Relaxed structures: BaNi4Ga6

One point defect at a time was put into BaNi4Ga6: Ga vacancy (11-fold site); Ga vacancy (12-fold site). The perfect cell has 33 atoms. Its lattice was held, and the atoms relaxed.

BaNi4Ga6 (P-6m2), relaxed in r2SCAN:
{"group": "P-6m2", "cell": {"a": 7.043, "c": 4.008}, "sites": [["Ba", "1a", 0, 0, 0], ["Ga", "3j", 0.5345, 0.069, 0], ["Ga", "3k", 0.2045, 0.409, 0.5], ["Ni", "1c", "1/3", "2/3", 0], ["Ni", "3k", 0.4325, 0.2162, 0.5]]}

BaNi4Ga6 (P-6m2), relaxed in PBEsol:
{"group": "P-6m2", "cell": {"a": 7.007, "c": 3.976}, "sites": [["Ba", "1a", 0, 0, 0], ["Ga", "3j", 0.5341, 0.0683, 0], ["Ga", "3k", 0.2031, 0.4061, 0.5], ["Ni", "1c", "1/3", "2/3", 0], ["Ni", "3k", 0.4306, 0.2153, 0.5]]}

BaNi4Ga6 (P-6m2), relaxed in r2SCAN+rVV10:
{"group": "P-6m2", "cell": {"a": 7.012, "c": 3.991}, "sites": [["Ba", "1a", 0, 0, 0], ["Ga", "3j", 0.5344, 0.0689, 0], ["Ga", "3k", 0.2043, 0.4085, 0.5], ["Ni", "1c", "1/3", "2/3", 0], ["Ni", "3k", 0.432, 0.216, 0.5]]}

A neutral Ga vacancy (11-fold site) in BaNi4Ga6 (P-6m2), 33-atom cell, relaxed in r2SCAN:
32
Lattice="7.043 0 4.0078 -3.5215 6.0994 4.0078 -3.5215 -6.0994 4.0078" pbc="T T T"
Ba -3.504 -6.067 4
Ga 1.312 -3.253 4.015
Ni -3.499 -2.046 4.008
Ba -0.019 -0.031 4.016
Ga -3.503 0.402 3.992
Ga 3.55 0.404 4.037
Ga -2.097 2.823 3.979
Ni -0.021 4.105 4.038
Ga 2.095 2.847 4.062
Ni -4.744 1.331 5.935
Ni -3.507 3.452 5.93
Ni 1.22 -4.764 6.005
Ga -3.457 -3.598 6.006
Ga 3.559 -3.584 6.013
Ga -2.16 -1.29 6.01
Ga 2.167 -1.259 6.008
Ga 4.909 -1.306 6.018
Ga -4.869 -1.247 6.016
Ni -2.307 1.326 6.018
Ni 2.285 1.302 6.017
Ni 4.773 1.311 6.012
Ga -0.02 2.492 6.006
Ni 3.537 3.47 6.007
Ga -1.375 4.86 6.012
Ga 1.354 4.87 6.018
Ni -1.221 -4.788 6.094
Ni -0.003 -2.656 6.089
Ga 1.422 -3.267 8.032
Ba -0.008 0.004 8.016
Ga -3.57 0.49 8.008
Ga 2.103 2.861 7.962
Ni -0.044 4.066 7.985

A neutral Ga vacancy (11-fold site) in BaNi4Ga6 (P-6m2), 33-atom cell, relaxed in PBEsol:
32
Lattice="7.007 0 3.9762 -3.5035 6.0683 3.9762 -3.5035 -6.0683 3.9762" pbc="T T T"
Ga -2.084 2.81 3.948
Ba -3.493 -6.048 3.967
Ga 1.293 -3.227 3.982
Ni -3.466 -2.044 3.976
Ba -0.012 -0.019 3.985
Ga -3.486 0.393 3.96
Ga 3.531 0.399 4.005
Ga 2.086 2.835 4.027
Ga -3.437 -3.598 5.95
Ni -4.732 1.321 5.894
Ni -3.493 3.442 5.89
Ni -1.224 -4.764 6.038
Ni 1.225 -4.743 5.96
Ga 3.541 -3.587 5.972
Ni -0.006 -2.631 6.035
Ga -2.13 -1.273 5.957
Ga 4.901 -1.292 5.979
Ga -4.856 -1.231 5.965
Ga 2.141 -1.247 5.963
Ni -2.287 1.31 5.969
Ni 2.266 1.29 5.97
Ni 4.762 1.296 5.964
Ga -0.021 2.463 5.961
Ni 3.52 3.461 5.959
Ga -1.385 4.845 5.964
Ga 1.36 4.855 5.967
Ga -3.566 0.494 7.947
Ga 2.091 2.844 7.901
Ni -0.045 4.04 7.925
Ga 1.42 -3.246 7.969
Ni -3.522 -1.981 7.98
Ba -0.01 0.006 7.952

A neutral Ga vacancy (11-fold site) in BaNi4Ga6 (P-6m2), 33-atom cell, relaxed in r2SCAN+rVV10:
32
Lattice="7.0123 0 3.9907 -3.5062 6.0728 3.9907 -3.5062 -6.0728 3.9907" pbc="T T T"
Ba -3.489 -6.042 3.981
Ga 1.306 -3.237 3.998
Ni -3.473 -2.043 3.991
Ba -0.018 -0.031 4
Ga -3.489 0.396 3.977
Ga 3.533 0.403 4.017
Ga -2.089 2.811 3.964
Ga 2.086 2.835 4.044
Ni -0.022 4.087 4.02
Ni -4.729 1.326 5.914
Ni -3.496 3.439 5.911
Ni 1.218 -4.745 5.98
Ga -3.444 -3.587 5.982
Ga 3.543 -3.571 5.987
Ga -2.148 -1.283 5.985
Ga 2.156 -1.252 5.984
Ga 4.89 -1.297 5.99
Ga -4.85 -1.241 5.988
Ni -2.294 1.317 5.992
Ni 2.274 1.293 5.992
Ni 4.757 1.302 5.986
Ga -0.019 2.478 5.981
Ni 3.523 3.457 5.98
Ga -1.372 4.841 5.986
Ga 1.351 4.85 5.991
Ni -1.22 -4.765 6.061
Ni -0.007 -2.641 6.058
Ga 2.094 2.849 7.928
Ga 1.419 -3.25 7.995
Ba -0.008 0.005 7.981
Ga -3.556 0.488 7.974
Ni -0.044 4.048 7.952

A neutral Ga vacancy (12-fold site) in BaNi4Ga6 (P-6m2), 33-atom cell, relaxed in r2SCAN:
32
Lattice="7.043 0 4.0078 -3.5215 6.0994 4.0078 -3.5215 -6.0994 4.0078" pbc="T T T"
Ni 3.516 -2.03 4.008
Ba -0.017 0.01 4.008
Ga -3.513 0.427 4.027
Ga 3.563 0.413 3.997
Ga -2.127 2.829 3.989
Ga -1.377 -3.224 4.064
Ni 0.01 4.022 4.077
Ni -1.212 -4.797 6.005
Ni 1.262 -4.795 6.012
Ga 3.528 -3.591 5.99
Ga -3.682 -3.451 5.987
Ni 0.027 -2.651 6.019
Ga 2.168 -1.262 5.999
Ga -2.373 -1.185 6.036
Ga 4.925 -1.203 5.956
Ni 2.245 1.236 6.006
Ni -2.303 1.326 6.03
Ni 4.743 1.331 5.993
Ni -4.731 1.489 6.026
Ni 3.388 3.352 5.997
Ni -3.47 3.537 6.018
Ga 1.352 4.84 6.033
Ga -1.344 4.853 6.025
Ga -0.017 2.436 6.067
Ni 3.564 -2.02 7.946
Ba -6.901 -0.034 7.917
Ga -1.418 -3.295 7.959
Ga 1.432 -3.272 8.021
Ga -3.493 0.396 8.011
Ga -2.098 2.807 8.027
Ga 2.105 2.851 8.016
Ba 0.1 -0.106 8.114

A neutral Ga vacancy (12-fold site) in BaNi4Ga6 (P-6m2), 33-atom cell, relaxed in PBEsol:
32
Lattice="7.007 0 3.9762 -3.5035 6.0683 3.9762 -3.5035 -6.0683 3.9762" pbc="T T T"
Ga 2.087 2.792 3.932
Ga -1.374 -3.203 4.021
Ni 3.498 -2.02 3.976
Ba -0.018 0.01 3.976
Ga -3.501 0.418 4
Ga 3.536 0.413 3.965
Ga -2.112 2.823 3.953
Ni 0.006 4.005 4.041
Ga 3.506 -3.587 5.947
Ga -3.628 -3.473 5.938
Ga 2.139 -1.246 5.949
Ga 4.914 -1.189 5.91
Ni 4.73 1.319 5.946
Ni 3.385 3.353 5.95
Ni -1.229 -4.773 5.954
Ni 1.255 -4.77 5.964
Ni 0.015 -2.618 5.975
Ga -2.31 -1.19 5.991
Ni 2.225 1.232 5.961
Ni -2.281 1.312 5.982
Ni -4.715 1.46 5.979
Ga -0.017 2.407 6.019
Ni -3.457 3.525 5.967
Ga -1.355 4.839 5.98
Ga 1.356 4.826 5.982
Ba -6.869 -0.039 7.849
Ni 3.541 -2.008 7.887
Ga -3.488 0.387 7.942
Ga 1.424 -3.241 7.963
Ga -2.093 2.8 7.963
Ga 2.095 2.836 7.952
Ba 0.103 -0.101 8.056

A neutral Ga vacancy (12-fold site) in BaNi4Ga6 (P-6m2), 33-atom cell, relaxed in r2SCAN+rVV10:
32
Lattice="7.0123 0 3.9907 -3.5062 6.0728 3.9907 -3.5062 -6.0728 3.9907" pbc="T T T"
Ga -1.373 -3.21 4.043
Ni 3.501 -2.021 3.991
Ba -0.017 0.01 3.991
Ga -3.499 0.425 4.009
Ga 3.545 0.412 3.979
Ga -2.117 2.818 3.973
Ni 0.006 4.006 4.056
Ga 4.906 -1.197 5.93
Ni -1.214 -4.776 5.978
Ni 1.256 -4.774 5.986
Ga 3.511 -3.577 5.966
Ga -3.662 -3.444 5.961
Ni 0.023 -2.633 5.994
Ga 2.156 -1.254 5.972
Ga -2.355 -1.18 6.011
Ni 2.233 1.236 5.979
Ni -2.288 1.319 6.005
Ni 4.726 1.322 5.967
Ni -4.712 1.468 6
Ga -0.016 2.423 6.042
Ni 3.385 3.346 5.972
Ni -3.46 3.521 5.993
Ga -1.342 4.833 5.999
Ga 1.347 4.82 6.006
Ga -1.413 -3.279 7.929
Ni 3.546 -2.009 7.916
Ba -6.87 -0.037 7.88
Ga 1.428 -3.257 7.986
Ga -3.478 0.392 7.977
Ga -2.091 2.797 7.993
Ga 2.097 2.838 7.981
Ba 0.103 -0.105 8.083
